Relaxed structures: MgZnSc4Se8

In MgZnSc4Se8, every Mg atom was replaced by Mn or Cd. Each began in the structure of MgZnSc4Se8, and the atoms and the lattice relaxed within its symmetry.

MnZnSc4Se8 (F-43m), spin-polarized, relaxed in PBEsol (GPAW):
{"group": "F-43m", "cell": {"a": 10.934}, "sites": [["Mn", "4b", 0, 0, 0.5], ["Sc", "16e", 0.1251, 0.1251, 0.1251], ["Se", "16e", 0.1205, 0.1205, 0.8795], ["Se", "16e", 0.1302, 0.1302, 0.3698], ["Zn", "4d", 0.25, 0.25, 0.75]]}
